Relaxed structures: Ba2Lu2O5

In Ba2Lu2O5, one Lu atom in 8 was replaced by Sc or Zr. All runs used one cell of 36 atoms, in which the atoms and the lattice relaxed.

Ba2Lu2O5 (P4/mmm), relaxed in r2SCAN+D3(BJ):
{"group": "P4/mmm", "cell": {"a": 4.297, "c": 8.284}, "sites": [["Ba", "1a", 0, 0, 0], ["Ba", "1b", 0, 0, 0.5], ["Lu", "2h", 0.5, 0.5, 0.2472], ["O", "1c", 0.5, 0.5, 0], ["O", "4i", 0, 0.5, 0.2872]]}

Sc substituting for Lu in Ba2Lu2O5 (P4/mmm), 1 in 8, relaxed in HSE06:
{"group": "I4mm", "cell": {"a": 8.567, "c": 16.935}, "sites": [["Ba", "8c", 0.2453, 0.2453, 0.269], ["Ba", "8c", 0.2495, 0.2495, 0.506], ["Lu", "2a", 0, 0, 0.1285], ["Lu", "2a", 0, 0, 0.6289], ["Lu", "2a", 0, 0, 0.874], ["Lu", "4b", 0, 0.5, 0.1287], ["Lu", "4b", 0, 0.5, 0.3735], ["O", "2a", 0, 0, 0.2517], ["O", "2a", 0, 0, 0.7519], ["O", "4b", 0, 0.5, 0.2516], ["O", "8d", 0, 0.2425, 0.3812], ["O", "8d", 0, 0.25, 0.1005], ["O", "8d", 0, 0.2502, 0.5985], ["O", "8d", 0, 0.2512, 0.8919], ["Sc", "2a", 0, 0, 0.3684]]}

Sc substituting for Lu in Ba2Lu2O5 (P4/mmm), 1 in 8, relaxed in PBEsol:
{"group": "I4mm", "cell": {"a": 8.505, "c": 16.7}, "sites": [["Ba", "8c", 0.2451, 0.2451, 0.2668], ["Ba", "8c", 0.2496, 0.2496, 0.5048], ["Lu", "2a", 0, 0, 0.1281], ["Lu", "2a", 0, 0, 0.6285], ["Lu", "2a", 0, 0, 0.8746], ["Lu", "4b", 0, 0.5, 0.1283], ["Lu", "4b", 0, 0.5, 0.3743], ["O", "2a", 0, 0, 0.2518], ["O", "2a", 0, 0, 0.752], ["O", "4b", 0, 0.5, 0.2518], ["O", "8d", 0, 0.243, 0.3821], ["O", "8d", 0, 0.25, 0.1009], ["O", "8d", 0, 0.2502, 0.5988], ["O", "8d", 0, 0.251, 0.8932], ["Sc", "2a", 0, 0, 0.3697]]}

Sc substituting for Lu in Ba2Lu2O5 (P4/mmm), 1 in 8, relaxed in r2SCAN:
{"group": "I4mm", "cell": {"a": 8.563, "c": 16.763}, "sites": [["Ba", "8c", 0.2454, 0.2454, 0.2625], ["Ba", "8c", 0.249, 0.249, 0.5036], ["Lu", "2a", 0, 0, 0.128], ["Lu", "2a", 0, 0, 0.6288], ["Lu", "2a", 0, 0, 0.8745], ["Lu", "4b", 0, 0.5, 0.1283], ["Lu", "4b", 0, 0.5, 0.3738], ["O", "2a", 0, 0, 0.2514], ["O", "2a", 0, 0, 0.7519], ["O", "4b", 0, 0.5, 0.2514], ["O", "8d", 0, 0.2431, 0.3833], ["O", "8d", 0, 0.25, 0.1032], ["O", "8d", 0, 0.2501, 0.6012], ["O", "8d", 0, 0.2511, 0.8935], ["Sc", "2a", 0, 0, 0.3693]]}

Sc substituting for Lu in Ba2Lu2O5 (P4/mmm), 1 in 8, relaxed in r2SCAN+D3(BJ):
{"group": "I4mm", "cell": {"a": 8.542, "c": 16.652}, "sites": [["Ba", "8c", 0.2454, 0.2454, 0.2607], ["Ba", "8c", 0.2488, 0.2488, 0.5028], ["Lu", "2a", 0, 0, 0.1275], ["Lu", "2a", 0, 0, 0.6284], ["Lu", "2a", 0, 0, 0.875], ["Lu", "4b", 0, 0.5, 0.1279], ["Lu", "4b", 0, 0.5, 0.3742], ["O", "2a", 0, 0, 0.2514], ["O", "2a", 0, 0, 0.752], ["O", "4b", 0, 0.5, 0.2514], ["O", "8d", 0, 0.2431, 0.384], ["O", "8d", 0, 0.2501, 0.1037], ["O", "8d", 0, 0.2501, 0.6017], ["O", "8d", 0, 0.251, 0.8942], ["Sc", "2a", 0, 0, 0.3697]]}

Zr substituting for Lu in Ba2Lu2O5 (P4/mmm), 1 in 8, spin-polarized, relaxed in HSE06:
{"group": "I4mm", "cell": {"a": 8.591, "c": 16.771}, "sites": [["Ba", "8c", 0.2456, 0.2456, 0.4985], ["Ba", "8c", 0.2484, 0.2484, 0.7389], ["Lu", "2a", 0, 0, 0.1262], ["Lu", "2a", 0, 0, 0.6242], ["Lu", "2a", 0, 0, 0.876], ["Lu", "4b", 0, 0.5, 0.1278], ["Lu", "4b", 0, 0.5, 0.3724], ["O", "2a", 0, 0, 0.251], ["O", "2a", 0, 0, 0.7522], ["O", "4b", 0, 0.5, 0.2504], ["O", "8d", 0, 0.2419, 0.3864], ["O", "8d", 0, 0.25, 0.1089], ["O", "8d", 0, 0.2516, 0.6145], ["O", "8d", 0, 0.2527, 0.9022], ["Zr", "2a", 0, 0, 0.3718]]}

Zr substituting for Lu in Ba2Lu2O5 (P4/mmm), 1 in 8, spin-polarized, relaxed in PBEsol (doubtful):
{"group": "I4mm", "cell": {"a": 8.54, "c": 16.528}, "sites": [["Ba", "8c", 0.2477, 0.2477, 0.7409], ["Ba", "8c", 0.2498, 0.2498, 0.4994], ["Lu", "2a", 0, 0, 0.1258], ["Lu", "2a", 0, 0, 0.6252], ["Lu", "2a", 0, 0, 0.8753], ["Lu", "4b", 0, 0.5, 0.1262], ["Lu", "4b", 0, 0.5, 0.3742], ["O", "2a", 0, 0, 0.2516], ["O", "2a", 0, 0, 0.7504], ["O", "4b", 0, 0.5, 0.2505], ["O", "8d", 0, 0.241, 0.3904], ["O", "8d", 0, 0.2497, 0.1108], ["O", "8d", 0, 0.2502, 0.6106], ["O", "8d", 0, 0.2515, 0.8975], ["Zr", "2a", 0, 0, 0.3712]]}

Zr substituting for Lu in Ba2Lu2O5 (P4/mmm), 1 in 8, spin-polarized, relaxed in r2SCAN:
{"group": "I4mm", "cell": {"a": 8.587, "c": 16.676}, "sites": [["Ba", "8c", 0.2464, 0.2464, 0.5009], ["Ba", "8c", 0.2478, 0.2478, 0.7458], ["Lu", "2a", 0, 0, 0.126], ["Lu", "2a", 0, 0, 0.6246], ["Lu", "2a", 0, 0, 0.8758], ["Lu", "4b", 0, 0.5, 0.128], ["Lu", "4b", 0, 0.5, 0.373], ["O", "2a", 0, 0, 0.2507], ["O", "2a", 0, 0, 0.752], ["O", "4b", 0, 0.5, 0.2508], ["O", "8d", 0, 0.2429, 0.3845], ["O", "8d", 0, 0.2501, 0.1066], ["O", "8d", 0, 0.2516, 0.6128], ["O", "8d", 0, 0.2521, 0.8982], ["Zr", "2a", 0, 0, 0.3723]]}

Zr substituting for Lu in Ba2Lu2O5 (P4/mmm), 1 in 8, spin-polarized, relaxed in r2SCAN+D3(BJ):
{"group": "I4mm", "cell": {"a": 8.568, "c": 16.588}, "sites": [["Ba", "8c", 0.2464, 0.2464, 0.5011], ["Ba", "8c", 0.2476, 0.2476, 0.7464], ["Lu", "2a", 0, 0, 0.1257], ["Lu", "2a", 0, 0, 0.6243], ["Lu", "2a", 0, 0, 0.8761], ["Lu", "4b", 0, 0.5, 0.1277], ["Lu", "4b", 0, 0.5, 0.3734], ["O", "2a", 0, 0, 0.2507], ["O", "2a", 0, 0, 0.752], ["O", "4b", 0, 0.5, 0.2509], ["O", "8d", 0, 0.243, 0.3847], ["O", "8d", 0, 0.2501, 0.1062], ["O", "8d", 0, 0.2516, 0.6124], ["O", "8d", 0, 0.252, 0.8979], ["Zr", "2a", 0, 0, 0.3727]]}
